Relaxed structures: CO2

In CO2 at 1 GPa, every O atom was replaced by S or Se. Each began in the structure of CO2, and the atoms and the lattice relaxed at 1 GPa within its symmetry.

CO2 (R-3c), at 1 GPa, relaxed in rVV10 (VASP):
{"group": "R-3c", "cell": {"a": 9.498, "c": 11.729}, "sites": [["C", "6b", 0, 0, 0], ["C", "18e", 0, 0.2515, 0.75], ["O", "12c", 0, 0, 0.1002], ["O", "36f", 0.0163, 0.4809, 0.377]]}

CO2 (R-3c), at 1 GPa, relaxed in r2SCAN+D3(BJ) (VASP):
{"group": "R-3c", "cell": {"a": 9.467, "c": 11.697}, "sites": [["C", "6b", 0, 0, 0], ["C", "18e", 0, 0.2521, 0.75], ["O", "12c", 0, 0, 0.0997], ["O", "36f", 0.016, 0.4801, 0.3775]]}

CO2 (R-3c), at 1 GPa, relaxed in PBEsol+D4 (our DFT code):
{"group": "R-3c", "cell": {"a": 9.632, "c": 11.91}, "sites": [["C", "6b", 0, 0, 0], ["C", "18e", 0, 0.2524, 0.75], ["O", "12c", 0, 0, 0.0979], ["O", "36f", 0.0167, 0.4786, 0.3782]]}

CO2 (R-3c), at 1 GPa, relaxed in LDA (CP2K):
{"group": "R-3c", "cell": {"a": 9.234, "c": 11.399}, "sites": [["C", "6b", 0, 0, 0], ["C", "18e", 0, 0.2517, 0.75], ["O", "12c", 0, 0, 0.1023], ["O", "36f", 0.0146, 0.4821, 0.3767]]}

CS2 (R-3c), at 1 GPa, relaxed in HSE06+D3 (VASP):
{"group": "R-3c", "cell": {"a": 11.834, "c": 15.067}, "sites": [["C", "6b", 0, 0, 0], ["C", "18e", 0, 0.249, 0.75], ["S", "12c", 0, 0, 0.1021], ["S", "36f", 0.0165, 0.4859, 0.3733]]}

CS2 (R-3c), at 1 GPa, relaxed in rVV10 (VASP):
{"group": "R-3c", "cell": {"a": 11.457, "c": 14.51}, "sites": [["C", "6b", 0, 0, 0], ["C", "18e", 0, 0.2498, 0.75], ["S", "12c", 0, 0, 0.1073], ["S", "36f", 0.0125, 0.4891, 0.3724]]}

CS2 (R-3c), at 1 GPa, relaxed in r2SCAN+D3(BJ) (VASP):
{"group": "R-3c", "cell": {"a": 11.533, "c": 14.566}, "sites": [["C", "6b", 0, 0, 0], ["C", "18e", 0, 0.2506, 0.75], ["S", "12c", 0, 0, 0.106], ["S", "36f", 0.0125, 0.487, 0.3732]]}

CS2 (R-3c), at 1 GPa, relaxed in LDA (CP2K):
{"group": "R-3c", "cell": {"a": 11.07, "c": 14.086}, "sites": [["C", "6b", 0, 0, 0], ["C", "18e", 0, 0.2497, 0.75], ["S", "12c", 0, 0, 0.1099], ["S", "36f", 0.0108, 0.4917, 0.3715]]}

CSe2 (R-3c), at 1 GPa, relaxed in HSE06+D3 (VASP):
{"group": "R-3c", "cell": {"a": 12.267, "c": 15.757}, "sites": [["C", "6b", 0, 0, 0], ["C", "18e", 0, 0.2493, 0.75], ["Se", "12c", 0, 0, 0.1068], ["Se", "36f", 0.0124, 0.49, 0.3721]]}

CSe2 (R-3c), at 1 GPa, relaxed in rVV10 (VASP):
{"group": "R-3c", "cell": {"a": 11.936, "c": 15.235}, "sites": [["C", "6b", 0, 0, 0], ["C", "18e", 0, 0.25, 0.75], ["Se", "12c", 0, 0, 0.1125], ["Se", "36f", 0.0087, 0.4941, 0.371]]}

CSe2 (R-3c), at 1 GPa, relaxed in r2SCAN+D3(BJ) (VASP):
{"group": "R-3c", "cell": {"a": 11.997, "c": 15.247}, "sites": [["C", "6b", 0, 0, 0], ["C", "18e", 0, 0.2503, 0.75], ["Se", "12c", 0, 0, 0.1108], ["Se", "36f", 0.0092, 0.4917, 0.3718]]}

CSe2 (R-3c), at 1 GPa, relaxed in PBEsol+D4 (our DFT code):
{"group": "R-3c", "cell": {"a": 11.528, "c": 14.718}, "sites": [["C", "6b", 0, 0, 0], ["C", "18e", 0, 0.2507, 0.75], ["Se", "12c", 0, 0, 0.115], ["Se", "36f", 0.0067, 0.4957, 0.3701]]}

CSe2 (R-3c), at 1 GPa, relaxed in LDA (CP2K):
{"group": "R-3c", "cell": {"a": 11.525, "c": 14.802}, "sites": [["C", "6b", 0, 0, 0], ["C", "18e", 0, 0.2503, 0.75], ["Se", "12c", 0, 0, 0.1139], ["Se", "36f", 0.0071, 0.4955, 0.3703]]}
